Crystal record: GdAg3Si2 (Imma)

The starting structure is that of LaRh3Si2 (Imma), with La replaced by Gd, and Rh replaced by Ag.

VASP relaxed the atoms and the lattice in PBE+U, with PBE PAW potentials (Si, Ag, Gd), a 520 eV cutoff, Gaussian smearing of 0.1 eV, U = 6 eV on Gd f and 6×6×6 k-points along the computed cell's own vectors. The spins are collinear and spin–orbit coupling is left out, so no moment has an orbital part. An atom's moment is the part within a sphere round it, so the atoms' moments needn't add up to the cell's. In a test, a search of spin orders like the one below ended with antiparallel spins for three in four known antiferromagnets, and with parallel ones for seven in eight ferromagnets.

Computing times, on virtual CPUs of a shared Intel Xeon server
Method | k-points | Work | Runs | Total CPU time
PBE+U (VASP) | 6×6×6 | 1 cell of 12 atoms, relaxed | 7 | 20 h
A total includes any relaxation, mostly from another method's geometry, and further runs for band edges, spin states, other properties or references, whose cells and meshes can differ.

The PBE+U formation energy is against the pure elements, each relaxed by the same method, and has no fitted corrections. In a test on known compounds, such values lay typically 0.05 eV per atom from measured enthalpies, and over 0.18 in one case of ten. It doesn't show whether the crystal is stable against other compounds.

The crystal is orthorhombic (Imma). Its 12-atom cell in POSCAR format:
GdAg3Si2
1.0
-4.2153 4.9158 2.7814
4.2153 -4.9158 2.7814
4.2153 4.9158 -2.7814
Si Ag Gd
4 6 2
Direct
0.3988 0.3225 0.0762
0.6012 0.6775 0.9238
0.2537 0.6775 0.5762
0.7463 0.3225 0.4238
0.5 0.2083 0.7083
0 0.2083 0.2083
0.5 0.7917 0.2917
0 0.7917 0.7917
0.5 0 0
0.5 0.5 0.5
0.0133 0.7633 0.25
0.9867 0.2367 0.75

Spin moments in μB, in the same order of atoms:
PBE+U: 0.00 0.00 0.00 0.00 0.01 0.01 0.01 0.01 0.01 0.01 6.98 6.98

Net spin moment of the 12-atom cell: PBE+U gives 14.98 μB
Formation energy: PBE+U gives −0.098 eV/atom
Volume: PBE+U gives 19.21 Å³ per atom

In PBE+U the state given has parallel spins, and no gap or one of under 0.1 eV. Its spins started with sizes of 7 μB on Gd. The crystal was first relaxed from a start with parallel spins, and two other patterns of signs were then tried at that geometry. The first state is the one given. The nearest other had antiparallel spins that cancel, and lay 8 meV per atom of Gd above it. So small a difference leaves the true order open. The relaxation kept the symmetry of the atoms and their starting spins. Any distortions of under 0.02 Å were then averaged out.